Relaxed structures: InGa4PAs4

Hydrostatic pressure was applied to InGa4PAs4. The atoms and the lattice relaxed at each pressure.

InGa4PAs4 (R3m), relaxed in PBEsol (VASP):
{"group": "R3m", "cell": {"a": 4.028, "c": 49.543}, "sites": [["As", "3a", 0, 0, 0.046], ["As", "3a", 0, 0, 0.4535], ["As", "3a", 0, 0, 0.6473], ["As", "3a", 0, 0, 0.8526], ["Ga", "3a", 0, 0, 0.2023], ["Ga", "3a", 0, 0, 0.5977], ["Ga", "3a", 0, 0, 0.8032], ["Ga", "3a", 0, 0, 0.9968], ["In", "3a", 0, 0, 0.4006], ["P", "3a", 0, 0, 0.25]]}

InGa4PAs4 (R3m), relaxed in GAM (VASP):
{"group": "R3m", "cell": {"a": 4.138, "c": 50.846}, "sites": [["As", "3a", 0, 0, 0.0463], ["As", "3a", 0, 0, 0.4534], ["As", "3a", 0, 0, 0.6471], ["As", "3a", 0, 0, 0.8529], ["Ga", "3a", 0, 0, 0.2027], ["Ga", "3a", 0, 0, 0.5974], ["Ga", "3a", 0, 0, 0.8033], ["Ga", "3a", 0, 0, 0.9969], ["In", "3a", 0, 0, 0.4002], ["P", "3a", 0, 0, 0.2498]]}

InGa4PAs4 (R3m), at 2 GPa, relaxed in HSE06 (VASP):
{"group": "R3m", "cell": {"a": 4.003, "c": 49.269}, "sites": [["As", "3a", 0, 0, 0.046], ["As", "3a", 0, 0, 0.4535], ["As", "3a", 0, 0, 0.6473], ["As", "3a", 0, 0, 0.8526], ["Ga", "3a", 0, 0, 0.2022], ["Ga", "3a", 0, 0, 0.5978], ["Ga", "3a", 0, 0, 0.8031], ["Ga", "3a", 0, 0, 0.9969], ["In", "3a", 0, 0, 0.4006], ["P", "3a", 0, 0, 0.25]]}

InGa4PAs4 (R3m), at 2 GPa, relaxed in PBEsol (VASP):
{"group": "R3m", "cell": {"a": 3.99, "c": 49.115}, "sites": [["As", "3a", 0, 0, 0.0459], ["As", "3a", 0, 0, 0.4536], ["As", "3a", 0, 0, 0.6472], ["As", "3a", 0, 0, 0.8527], ["Ga", "3a", 0, 0, 0.2023], ["Ga", "3a", 0, 0, 0.5977], ["Ga", "3a", 0, 0, 0.8032], ["Ga", "3a", 0, 0, 0.9967], ["In", "3a", 0, 0, 0.4007], ["P", "3a", 0, 0, 0.25]]}

InGa4PAs4 (R3m), at 2 GPa, relaxed in GAM (VASP):
{"group": "R3m", "cell": {"a": 4.089, "c": 50.279}, "sites": [["As", "3a", 0, 0, 0.1471], ["As", "3a", 0, 0, 0.3529], ["As", "3a", 0, 0, 0.5465], ["As", "3a", 0, 0, 0.9538], ["Ga", "3a", 0, 0, 0.0032], ["Ga", "3a", 0, 0, 0.1967], ["Ga", "3a", 0, 0, 0.4026], ["Ga", "3a", 0, 0, 0.7973], ["In", "3a", 0, 0, 0.5996], ["P", "3a", 0, 0, 0.7501]]}

InGa4PAs4 (R3m), at 4 GPa, relaxed in HSE06 (VASP):
{"group": "R3m", "cell": {"a": 3.972, "c": 48.914}, "sites": [["As", "3a", 0, 0, 0.046], ["As", "3a", 0, 0, 0.4535], ["As", "3a", 0, 0, 0.6473], ["As", "3a", 0, 0, 0.8526], ["Ga", "3a", 0, 0, 0.2023], ["Ga", "3a", 0, 0, 0.5978], ["Ga", "3a", 0, 0, 0.8032], ["Ga", "3a", 0, 0, 0.9968], ["In", "3a", 0, 0, 0.4007], ["P", "3a", 0, 0, 0.25]]}

InGa4PAs4 (R3m), at 4 GPa, relaxed in PBEsol (VASP):
{"group": "R3m", "cell": {"a": 3.957, "c": 48.741}, "sites": [["As", "3a", 0, 0, 0.1473], ["As", "3a", 0, 0, 0.3528], ["As", "3a", 0, 0, 0.5464], ["As", "3a", 0, 0, 0.9542], ["Ga", "3a", 0, 0, 0.0033], ["Ga", "3a", 0, 0, 0.1967], ["Ga", "3a", 0, 0, 0.4024], ["Ga", "3a", 0, 0, 0.7976], ["In", "3a", 0, 0, 0.5992], ["P", "3a", 0, 0, 0.75]]}

InGa4PAs4 (R3m), at 4 GPa, relaxed in r2SCAN (VASP):
{"group": "R3m", "cell": {"a": 3.966, "c": 48.86}, "sites": [["As", "3a", 0, 0, 0.0458], ["As", "3a", 0, 0, 0.4536], ["As", "3a", 0, 0, 0.6472], ["As", "3a", 0, 0, 0.8526], ["Ga", "3a", 0, 0, 0.2023], ["Ga", "3a", 0, 0, 0.5977], ["Ga", "3a", 0, 0, 0.8032], ["Ga", "3a", 0, 0, 0.9967], ["In", "3a", 0, 0, 0.4007], ["P", "3a", 0, 0, 0.25]]}

InGa4PAs4 (R3m), at 4 GPa, relaxed in GAM (VASP):
{"group": "R3m", "cell": {"a": 4.047, "c": 49.802}, "sites": [["As", "3a", 0, 0, 0.1471], ["As", "3a", 0, 0, 0.353], ["As", "3a", 0, 0, 0.5465], ["As", "3a", 0, 0, 0.9539], ["Ga", "3a", 0, 0, 0.0033], ["Ga", "3a", 0, 0, 0.1966], ["Ga", "3a", 0, 0, 0.4026], ["Ga", "3a", 0, 0, 0.7974], ["In", "3a", 0, 0, 0.5995], ["P", "3a", 0, 0, 0.7501]]}

InGa4PAs4 (R3m), at 6 GPa, relaxed in HSE06 (VASP):
{"group": "R3m", "cell": {"a": 3.946, "c": 48.628}, "sites": [["As", "3a", 0, 0, 0.1474], ["As", "3a", 0, 0, 0.3528], ["As", "3a", 0, 0, 0.5465], ["As", "3a", 0, 0, 0.9541], ["Ga", "3a", 0, 0, 0.0032], ["Ga", "3a", 0, 0, 0.1968], ["Ga", "3a", 0, 0, 0.4023], ["Ga", "3a", 0, 0, 0.7977], ["In", "3a", 0, 0, 0.5992], ["P", "3a", 0, 0, 0.75]]}

InGa4PAs4 (R3m), at 6 GPa, relaxed in PBEsol (VASP):
{"group": "R3m", "cell": {"a": 3.926, "c": 48.406}, "sites": [["As", "3a", 0, 0, 0.0457], ["As", "3a", 0, 0, 0.4537], ["As", "3a", 0, 0, 0.6471], ["As", "3a", 0, 0, 0.8527], ["Ga", "3a", 0, 0, 0.2024], ["Ga", "3a", 0, 0, 0.5976], ["Ga", "3a", 0, 0, 0.8033], ["Ga", "3a", 0, 0, 0.9966], ["In", "3a", 0, 0, 0.4009], ["P", "3a", 0, 0, 0.2501]]}

InGa4PAs4 (R3m), at 6 GPa, relaxed in r2SCAN (VASP):
{"group": "R3m", "cell": {"a": 3.937, "c": 48.53}, "sites": [["As", "3a", 0, 0, 0.0457], ["As", "3a", 0, 0, 0.4537], ["As", "3a", 0, 0, 0.6471], ["As", "3a", 0, 0, 0.8527], ["Ga", "3a", 0, 0, 0.2023], ["Ga", "3a", 0, 0, 0.5976], ["Ga", "3a", 0, 0, 0.8033], ["Ga", "3a", 0, 0, 0.9967], ["In", "3a", 0, 0, 0.4008], ["P", "3a", 0, 0, 0.25]]}

InGa4PAs4 (R3m), at 6 GPa, relaxed in GAM (VASP):
{"group": "R3m", "cell": {"a": 4.011, "c": 49.384}, "sites": [["As", "3a", 0, 0, 0.1471], ["As", "3a", 0, 0, 0.353], ["As", "3a", 0, 0, 0.5465], ["As", "3a", 0, 0, 0.954], ["Ga", "3a", 0, 0, 0.0033], ["Ga", "3a", 0, 0, 0.1966], ["Ga", "3a", 0, 0, 0.4026], ["Ga", "3a", 0, 0, 0.7974], ["In", "3a", 0, 0, 0.5994], ["P", "3a", 0, 0, 0.75]]}
